Relaxed structures: Ga5AlAsSb5

One point defect at a time was put into Ga5AlAsSb5: Al-on-Ga antisite (site 1 of 5); F interstitial. The perfect cell has 24 atoms. Its lattice was held, and the atoms relaxed.

Ga5AlAsSb5 (Pm), relaxed in r2SCAN (our DFT code):
{"group": "Pm", "cell": {"a": 7.426, "b": 4.293, "c": 10.501, "beta": 90.04}, "sites": [["Al", "1b", 0.1659, 0.5, 0.3288], ["As", "1a", 0.9994, 0, 0.7491], ["Ga", "1a", 0.3199, 0, 0.6718], ["Ga", "1a", 0.6686, 0, 0.3377], ["Ga", "1a", 0.9997, 0, 0.9854], ["Ga", "1b", 0.5003, 0.5, 0.0016], ["Ga", "1b", 0.8454, 0.5, 0.6747], ["Sb", "1a", 0.3316, 0, 0.4178], ["Sb", "1a", 0.67, 0, 0.084], ["Sb", "1b", 0.163, 0.5, 0.0755], ["Sb", "1b", 0.5, 0.5, 0.7513], ["Sb", "1b", 0.8361, 0.5, 0.4224]]}

Ga5AlAsSb5 (Pm), relaxed in PBEsol (our DFT code):
{"group": "Pm", "cell": {"a": 7.404, "b": 4.279, "c": 10.471, "beta": 90.05}, "sites": [["Al", "1b", 0.1658, 0.5, 0.3286], ["As", "1a", 0.9991, 0, 0.7487], ["Ga", "1a", 0.3196, 0, 0.672], ["Ga", "1a", 0.6688, 0, 0.3377], ["Ga", "1a", 0.9993, 0, 0.9849], ["Ga", "1b", 0.5003, 0.5, 0.0014], ["Ga", "1b", 0.8456, 0.5, 0.6754], ["Sb", "1a", 0.3319, 0, 0.4181], ["Sb", "1a", 0.6704, 0, 0.0842], ["Sb", "1b", 0.1628, 0.5, 0.0752], ["Sb", "1b", 0.5002, 0.5, 0.751], ["Sb", "1b", 0.8361, 0.5, 0.4229]]}

Ga5AlAsSb5 (Pm), relaxed in SG4 (VASP):
{"group": "Pm", "cell": {"a": 7.392, "b": 4.273, "c": 10.455, "beta": 90.05}, "sites": [["Al", "1b", 0.1657, 0.5, 0.3282], ["As", "1a", 0.9988, 0, 0.7485], ["Ga", "1a", 0.3193, 0, 0.6723], ["Ga", "1a", 0.669, 0, 0.3378], ["Ga", "1a", 0.9992, 0, 0.9845], ["Ga", "1b", 0.5005, 0.5, 0.0015], ["Ga", "1b", 0.8458, 0.5, 0.6756], ["Sb", "1a", 0.3321, 0, 0.4183], ["Sb", "1a", 0.6706, 0, 0.0844], ["Sb", "1b", 0.1626, 0.5, 0.0748], ["Sb", "1b", 0.5003, 0.5, 0.751], ["Sb", "1b", 0.8361, 0.5, 0.4232]]}

A neutral Al-on-Ga antisite (site 1 of 5) in Ga5AlAsSb5 (Pm), 24-atom cell, relaxed in r2SCAN (our DFT code):
24
Lattice="-7.4264 -4.2931 -0.0027 7.4264 -4.2931 0.0027 0.0038 4.2931 10.5007" pbc="T T T"
Ga -3.715 -2.149 0.019
Ga 3.711 -2.144 0.022
Sb -1.211 -6.438 0.795
Sb -1.211 -2.148 0.795
Sb -4.974 -4.293 0.884
Sb 2.452 -4.293 0.884
Al -1.232 -6.438 3.454
Ga 2.463 -4.293 3.548
Al -1.232 -2.148 3.454
Ga 2.466 0 3.548
Sb -2.461 -4.293 4.391
Sb -6.207 -2.148 4.431
Sb 1.219 -2.145 4.433
Sb -2.461 0 4.388
Ga -2.377 -4.293 7.052
Ga 1.152 -2.143 7.081
Ga -2.373 0 7.054
Ga 1.152 2.143 7.081
As 0.007 -4.293 7.853
Sb -3.71 -2.146 7.89
Sb 3.716 -2.147 7.893
As 0.007 0 7.869
Al 0.006 -4.293 10.329
Ga 0.004 0 10.352

A neutral Al-on-Ga antisite (site 1 of 5) in Ga5AlAsSb5 (Pm), 24-atom cell, relaxed in PBEsol (our DFT code):
24
Lattice="-7.404 -4.2788 -0.0029 7.404 -4.2788 0.0029 0.0041 4.2788 10.4709" pbc="T T T"
Ga -3.705 -2.142 0.017
Ga 3.699 -2.137 0.019
Sb -1.207 -6.415 0.79
Sb -1.207 -2.142 0.79
Sb -4.96 -4.279 0.884
Sb 2.442 -4.279 0.884
Al -1.227 -6.417 3.442
Al -1.227 -2.141 3.442
Ga 2.454 -4.279 3.538
Ga 2.458 0 3.538
Sb -2.456 -4.279 4.382
Sb -6.188 -2.142 4.424
Sb 1.216 -2.137 4.426
Sb -2.456 0 4.379
Ga -2.369 -4.279 7.036
Ga -2.363 0 7.037
Ga 1.148 -2.136 7.068
Ga 1.148 2.136 7.068
As 0.009 -4.279 7.821
As 0.009 0 7.843
Sb -3.701 -2.138 7.866
Sb 3.703 -2.14 7.869
Al 0.008 -4.279 10.294
Ga 0.008 0 10.317

A neutral Al-on-Ga antisite (site 1 of 5) in Ga5AlAsSb5 (Pm), 24-atom cell, relaxed in SG4 (VASP):
24
Lattice="-7.3923 -4.2728 -0.0033 7.3923 -4.2728 0.0033 0.0046 4.2728 10.4554" pbc="T T T"
Ga -3.7 -2.138 0.018
Ga 3.692 -2.135 0.021
Sb -1.204 -6.406 0.786
Sb -1.204 -2.139 0.786
Sb -4.953 -4.273 0.884
Sb 2.436 -4.273 0.886
Al -1.224 -6.409 3.434
Al -1.224 -2.137 3.434
Ga 2.448 -4.273 3.535
Ga 2.454 0 3.534
Sb -2.451 -4.273 4.376
Sb -6.178 -2.139 4.42
Sb 1.215 -2.134 4.423
Sb -2.453 0 4.374
Ga -2.363 -4.273 7.027
Ga -2.358 0 7.029
Ga 1.144 -2.132 7.061
Ga 1.144 2.132 7.061
As 0.011 -4.273 7.805
As 0.011 0 7.829
Sb -3.696 -2.136 7.854
Sb 3.697 -2.137 7.857
Al 0.011 -4.273 10.272
Ga 0.01 0 10.298

A neutral F interstitial in Ga5AlAsSb5 (Pm), 24-atom cell, spin-polarized, relaxed in r2SCAN (our DFT code):
25
Lattice="-7.4264 -4.2931 -0.0027 7.4264 -4.2931 0.0027 0.0038 4.2931 10.5007" pbc="T T T"
Ga -3.7 -2.186 0.075
Ga 3.598 -2.181 0.092
Sb 2.423 -4.359 0.936
Sb -1.21 -2.24 0.89
Sb -4.934 -4.309 1.03
F -1.198 -5.924 2.201
Ga 2.456 -4.303 3.593
Al -1.229 -2.178 3.556
Ga 2.473 -0.047 3.687
Al 6.172 -2.054 3.85
Sb -2.47 -0.011 4.432
Sb -6.16 -2.162 4.48
Sb 1.216 -2.187 4.534
Sb -2.509 -4.214 4.654
Ga -2.371 -0.014 7.105
Ga 1.161 2.147 7.075
Ga 1.14 -2.174 7.186
Ga 5.039 0.037 7.284
As 0.038 0.035 7.815
As 0.039 -4.357 7.931
Sb 3.715 -2.166 7.964
Sb -3.769 -2.114 7.968
Ga 0.04 0.011 10.276
Sb -1.246 -2.249 10.418
Ga 0.1 4.122 10.423

A neutral F interstitial in Ga5AlAsSb5 (Pm), 24-atom cell, spin-polarized, relaxed in PBEsol (our DFT code):
25
Lattice="-7.404 -4.2788 -0.0029 7.404 -4.2788 0.0029 0.0041 4.2788 10.4709" pbc="T T T"
Ga -3.678 -2.177 0.075
Ga 3.59 -2.176 0.071
Sb 2.428 -4.343 0.937
Sb -1.197 -2.242 0.893
Sb -4.887 -4.297 1.047
F -1.314 -5.91 2.15
Al -1.217 -2.176 3.55
Ga 2.456 -4.283 3.584
Ga 2.486 -0.053 3.696
Al 6.133 -2.054 3.814
Sb -6.152 -2.156 4.429
Sb -2.462 -0.022 4.432
Sb 1.219 -2.181 4.537
Sb -2.486 -4.197 4.671
Ga 1.135 2.154 7.026
Ga -2.36 -0.014 7.095
Ga 1.133 -2.16 7.182
Ga 5.029 0.051 7.298
As 0.042 0.042 7.79
As 0.042 -4.329 7.931
Sb 3.705 -2.154 7.942
Sb -3.781 -2.096 7.926
Ga 0.055 0.008 10.248
Sb -1.228 -2.258 10.341
Ga 0.132 4.097 10.426
